Relaxed structures: Pt6AuGa

One point defect at a time was put into Pt6AuGa: Ga vacancy; Pt vacancy (next to 4 Au and 8 Pt). The perfect cell has 32 atoms. Its lattice was held, and the atoms relaxed.

Pt6AuGa (P4/mmm), relaxed in r2SCAN:
{"group": "P4/mmm", "cell": {"a": 3.948, "c": 7.886}, "sites": [["Au", "1c", 0.5, 0.5, 0], ["Ga", "1d", 0.5, 0.5, 0.5], ["Pt", "1a", 0, 0, 0], ["Pt", "1b", 0, 0, 0.5], ["Pt", "4i", 0, 0.5, 0.2604]]}

Pt6AuGa (P4/mmm), relaxed in PBEsol:
{"group": "P4/mmm", "cell": {"a": 3.926, "c": 7.846}, "sites": [["Au", "1c", 0.5, 0.5, 0], ["Ga", "1d", 0.5, 0.5, 0.5], ["Pt", "1a", 0, 0, 0], ["Pt", "1b", 0, 0, 0.5], ["Pt", "4i", 0, 0.5, 0.2593]]}

Pt6AuGa (P4/mmm), relaxed in r2SCAN+SOC:
{"group": "P4/mmm", "cell": {"a": 3.948, "c": 7.877}, "sites": [["Au", "1c", 0.5, 0.5, 0], ["Ga", "1d", 0.5, 0.5, 0.5], ["Pt", "1a", 0, 0, 0], ["Pt", "1b", 0, 0, 0.5], ["Pt", "4i", 0, 0.5, 0.2599]]}

A neutral Ga vacancy in Pt6AuGa (P4/mmm), 32-atom cell, relaxed in r2SCAN:
{"group": "I4/mmm", "cell": {"a": 7.897, "c": 15.773}, "sites": [["Au", "4d", 0, 0.5, 0.25], ["Au", "4e", 0, 0, 0.2484], ["Ga", "2a", 0, 0, 0], ["Ga", "4c", 0, 0.5, 0], ["Pt", "8f", 0.25, 0.25, 0.25], ["Pt", "8h", 0.2421, 0.2421, 0.5], ["Pt", "16n", 0, 0.2468, 0.3796], ["Pt", "16n", 0, 0.2514, 0.1175]]}

A neutral Ga vacancy in Pt6AuGa (P4/mmm), 32-atom cell, relaxed in PBEsol:
{"group": "I4/mmm", "cell": {"a": 7.851, "c": 15.692}, "sites": [["Au", "4d", 0, 0.5, 0.25], ["Au", "4e", 0, 0, 0.2486], ["Ga", "2a", 0, 0, 0], ["Ga", "4c", 0, 0.5, 0], ["Pt", "8f", 0.25, 0.25, 0.25], ["Pt", "8h", 0.243, 0.243, 0.5], ["Pt", "16n", 0, 0.2466, 0.3794], ["Pt", "16n", 0, 0.2515, 0.1185]]}

A neutral Ga vacancy in Pt6AuGa (P4/mmm), 32-atom cell, relaxed in r2SCAN+SOC:
{"group": "I4/mmm", "cell": {"a": 7.897, "c": 15.754}, "sites": [["Au", "4d", 0, 0.5, 0.25], ["Au", "4e", 0, 0, 0.2487], ["Ga", "2a", 0, 0, 0], ["Ga", "4c", 0, 0.5, 0], ["Pt", "8f", 0.25, 0.25, 0.25], ["Pt", "8h", 0.2425, 0.2425, 0.5], ["Pt", "16n", 0, 0.2468, 0.3796], ["Pt", "16n", 0, 0.2514, 0.1178]]}

A neutral Pt vacancy (next to 4 Au and 8 Pt) in Pt6AuGa (P4/mmm), 32-atom cell, relaxed in r2SCAN:
{"group": "I4/mmm", "cell": {"a": 7.897, "c": 15.773}, "sites": [["Au", "8h", 0.2368, 0.2368, 0], ["Ga", "8f", 0.25, 0.25, 0.25], ["Pt", "2b", 0, 0, 0.5], ["Pt", "4c", 0, 0.5, 0], ["Pt", "4d", 0, 0.5, 0.25], ["Pt", "4e", 0, 0, 0.2528], ["Pt", "16n", 0, 0.2475, 0.1314], ["Pt", "16n", 0, 0.2508, 0.3728]]}

A neutral Pt vacancy (next to 4 Au and 8 Pt) in Pt6AuGa (P4/mmm), 32-atom cell, relaxed in PBEsol:
{"group": "I4/mmm", "cell": {"a": 7.851, "c": 15.692}, "sites": [["Au", "8h", 0.238, 0.238, 0], ["Ga", "8f", 0.25, 0.25, 0.25], ["Pt", "2b", 0, 0, 0.5], ["Pt", "4c", 0, 0.5, 0], ["Pt", "4d", 0, 0.5, 0.25], ["Pt", "4e", 0, 0, 0.2522], ["Pt", "16n", 0, 0.2477, 0.1305], ["Pt", "16n", 0, 0.2506, 0.3731]]}

A neutral Pt vacancy (next to 4 Au and 8 Pt) in Pt6AuGa (P4/mmm), 32-atom cell, relaxed in r2SCAN+SOC:
{"group": "I4/mmm", "cell": {"a": 7.897, "c": 15.754}, "sites": [["Au", "8h", 0.2379, 0.2379, 0], ["Ga", "8f", 0.25, 0.25, 0.25], ["Pt", "2b", 0, 0, 0.5], ["Pt", "4c", 0, 0.5, 0], ["Pt", "4d", 0, 0.5, 0.25], ["Pt", "4e", 0, 0, 0.2525], ["Pt", "16n", 0, 0.2474, 0.1309], ["Pt", "16n", 0, 0.2509, 0.3728]]}
